Relaxed structures: Ti2N2O

Shear strain was applied to Ti2N2O between [100] and [001]. The strain is the decrease of the right angle between them, in hundredths of a radian. Only the atoms relaxed in the strained cells.

Ti2N2O (Cmc21), +1.2% shear strain between [100] and [001], relaxed in PBE (GPAW):
{"group": "Cc", "cell": {"a": 10.098, "b": 6.052, "c": 5.466, "beta": 90.69}, "sites": [["N", "4a", 0.2264, 0.1112, 0.6063], ["N", "4a", 0.2735, 0.3887, 0.1064], ["O", "4a", 0.4999, 0.3037, 0.7387], ["Ti", "4a", 0.1785, 0.1555, 0.2698], ["Ti", "4a", 0.3217, 0.3448, 0.7716]]}

Ti2N2O (Cmc21), +2.4% shear strain between [100] and [001], relaxed in PBE (GPAW):
{"group": "Cc", "cell": {"a": 10.099, "b": 6.052, "c": 5.466, "beta": 91.38}, "sites": [["N", "4a", 0.2265, 0.1111, 0.6062], ["N", "4a", 0.2734, 0.3887, 0.1064], ["O", "4a", 0.4998, 0.3039, 0.7387], ["Ti", "4a", 0.1785, 0.1556, 0.2689], ["Ti", "4a", 0.3218, 0.345, 0.7725]]}

Ti2N2O (Cmc21), +3.6% shear strain between [100] and [001], relaxed in PBE (GPAW):
{"group": "Cc", "cell": {"a": 10.099, "b": 6.052, "c": 5.466, "beta": 92.06}, "sites": [["N", "4a", 0.2265, 0.111, 0.6063], ["N", "4a", 0.2733, 0.3887, 0.1065], ["O", "4a", 0.4997, 0.3041, 0.7384], ["Ti", "4a", 0.1786, 0.1557, 0.2681], ["Ti", "4a", 0.322, 0.3452, 0.7734]]}
